Relaxed structures: LaCoO3

Films of LaCoO3 with (100) faces were cut to different thicknesses. Each has the bulk's composition, and bare surfaces. The in-plane lattice was held at the bulk's, and all atoms relaxed.

LaCoO3 (Pnma), relaxed in r2SCAN:
{"group": "Pnma", "cell": {"a": 5.355, "b": 7.599, "c": 5.422}, "sites": [["Co", "4a", 0, 0, 0], ["La", "4c", 0.0172, 0.75, 0.497], ["O", "4c", 0.0026, 0.25, 0.0607], ["O", "8d", 0.228, 0.0327, 0.7284]]}

The (100) surface of LaCoO3 (Pnma), 5.3 Å film, relaxed in r2SCAN:
20
Lattice="7.5977 0 0 0 5.4234 0 0 0 18.0062" pbc="T T F"
O 3.913 1.582 6.685
O 7.483 1.582 6.685
La 1.899 2.533 7.394
O 1.899 0.188 7.726
Co 3.856 0.171 7.848
Co 7.54 0.171 7.848
La 5.698 2.591 7.772
O 5.698 5.161 7.831
O 0.203 3.857 8.614
O 3.596 3.857 8.614
O 4.002 1.145 9.392
O 7.394 1.145 9.392
O 1.899 2.449 10.175
Co 0.057 2.883 10.158
Co 3.741 2.883 10.158
La 1.899 5.303 10.234
O 5.698 2.9 10.28
La 5.698 5.245 10.612
O 0.114 4.293 11.321
O 3.684 4.293 11.321

The (100) surface of LaCoO3 (Pnma), 5.3 Å film, relaxed in PBEsol:
20
Lattice="7.5679 0 0 0 5.3842 0 0 0 18.0062" pbc="T T F"
O 3.905 1.562 6.702
O 7.447 1.562 6.702
La 1.892 2.511 7.4
O 1.892 0.195 7.732
La 5.676 2.573 7.798
Co 3.849 0.171 7.874
Co 7.503 0.171 7.874
O 5.676 5.109 7.868
O 0.212 3.841 8.572
O 3.572 3.841 8.572
O 3.996 1.149 9.434
O 7.355 1.149 9.434
O 1.892 2.417 10.138
Co 0.065 2.863 10.132
Co 3.719 2.863 10.132
La 1.892 5.265 10.208
O 5.676 2.887 10.274
La 5.676 5.203 10.606
O 0.121 4.255 11.305
O 3.663 4.255 11.305

The (100) surface of LaCoO3 (Pnma), 8.0 Å film, spin-polarized, relaxed in r2SCAN:
30
Lattice="7.5977 0 0 0 5.4234 0 0 0 20.6667" pbc="T T F"
O 3.867 1.742 6.573
O 7.53 1.742 6.573
La 1.899 2.702 7.425
O 5.698 5.234 7.397
Co 3.867 0.179 7.529
Co 7.53 0.179 7.529
O 1.899 0.209 7.557
La 5.698 2.701 7.751
O 0.117 3.989 8.618
O 3.682 3.989 8.618
O 4.092 1.224 9.269
O 7.304 1.224 9.269
O 1.899 2.437 10.096
La 1.899 5.387 10.06
Co 0 2.712 10.333
Co 3.799 2.712 10.333
La 5.698 0.036 10.607
O 5.698 2.987 10.571
O 0.294 4.199 11.398
O 3.505 4.199 11.398
O 3.916 1.434 12.049
O 7.48 1.434 12.049
La 1.899 2.723 12.916
Co 0.068 5.245 13.137
Co 3.731 5.245 13.137
O 5.698 5.215 13.109
La 5.698 2.722 13.242
O 1.899 0.189 13.27
O 0.068 3.682 14.094
O 3.731 3.682 14.094

The (100) surface of LaCoO3 (Pnma), 8.0 Å film, spin-polarized, relaxed in PBEsol (doubtful):
30
Lattice="7.5679 0 0 0 5.3842 0 0 0 20.6667" pbc="T T F"
O 3.864 1.574 6.653
O 7.488 1.574 6.653
La 1.892 2.521 7.523
O 5.676 5.085 7.537
O 1.892 0.056 7.628
Co 3.858 0.059 7.666
Co 7.494 0.059 7.666
La 5.676 2.569 7.787
O 0.155 3.808 8.706
O 3.628 3.808 8.706
O 4.057 1.164 9.282
O 7.295 1.164 9.282
La 1.892 5.322 10.089
O 1.892 2.355 10.163
Co 0 2.692 10.333
Co 3.784 2.692 10.333
O 5.676 3.029 10.504
La 5.676 0.062 10.578
O 0.273 4.22 11.385
O 3.511 4.22 11.385
O 3.939 1.576 11.961
O 7.412 1.576 11.961
La 1.892 2.815 12.88
Co 0.074 5.325 13
Co 3.71 5.325 13
O 5.676 5.328 13.038
O 1.892 0.299 13.13
La 5.676 2.863 13.144
O 0.08 3.81 14.014
O 3.704 3.81 14.014

The (100) surface of LaCoO3 (Pnma), 10.6 Å film, spin-polarized, relaxed in r2SCAN:
40
Lattice="7.5977 0 0 0 5.4234 0 0 0 23.3272" pbc="T T F"
O 3.873 1.683 6.503
O 7.523 1.683 6.503
La 1.899 2.632 7.342
O 5.698 5.181 7.398
Co 3.849 0.122 7.472
Co 7.547 0.122 7.472
O 1.899 0.168 7.469
La 5.698 2.656 7.674
O 0.18 3.939 8.559
O 3.619 3.939 8.559
O 4.042 1.176 9.191
O 7.355 1.176 9.191
La 1.899 5.316 10.027
O 1.899 2.368 10.219
O 5.698 3.003 10.229
Co 3.809 2.68 10.263
Co 7.588 2.68 10.263
La 5.698 5.401 10.497
O 0.248 4.157 11.393
O 3.551 4.157 11.393
O 4.047 1.445 11.934
O 7.35 1.445 11.934
La 1.899 2.689 12.83
O 1.899 0.291 13.099
O 5.698 5.08 13.108
Co 0.01 5.391 13.065
Co 3.789 5.391 13.065
La 5.698 2.604 13.3
O 0.243 3.887 14.136
O 3.556 3.887 14.136
O 3.979 1.227 14.768
O 7.417 1.227 14.768
La 1.899 5.368 15.653
O 1.899 2.469 15.929
Co 0.05 2.834 15.855
Co 3.749 2.834 15.855
O 5.698 2.88 15.858
La 5.698 5.343 15.985
O 0.074 4.394 16.825
O 3.724 4.394 16.825

The (100) surface of LaCoO3 (Pnma), 10.6 Å film, spin-polarized, relaxed in PBEsol (doubtful):
40
Lattice="7.5679 0 0 0 5.3842 0 0 0 23.3272" pbc="T T F"
O 3.862 1.587 6.65
O 7.489 1.587 6.65
O 1.892 0.074 7.625
La 1.892 2.521 7.552
O 5.676 5.103 7.561
Co 3.853 0.082 7.669
Co 7.499 0.082 7.669
La 5.676 2.595 7.766
O 0.195 3.85 8.725
O 3.589 3.85 8.725
O 4.014 1.185 9.266
O 7.337 1.185 9.266
La 1.892 5.313 10.117
O 1.892 2.381 10.236
Co 3.811 2.715 10.32
Co 7.541 2.715 10.32
O 5.676 3.064 10.258
La 5.676 0.026 10.55
O 0.246 4.272 11.471
O 3.538 4.272 11.471
O 4.03 1.58 11.856
O 7.321 1.58 11.856
La 1.892 2.718 12.777
Co 0.027 0.023 13.007
Co 3.757 0.023 13.007
O 1.892 0.371 13.07
O 5.676 5.073 13.092
La 5.676 2.621 13.21
O 0.23 3.877 14.061
O 3.554 3.877 14.061
O 3.979 1.157 14.602
O 7.373 1.157 14.602
La 1.892 5.287 15.561
Co 0.069 2.774 15.658
Co 3.715 2.774 15.658
O 5.676 2.766 15.703
O 1.892 2.411 15.767
La 5.676 5.213 15.775
O 0.078 4.279 16.677
O 3.705 4.279 16.677
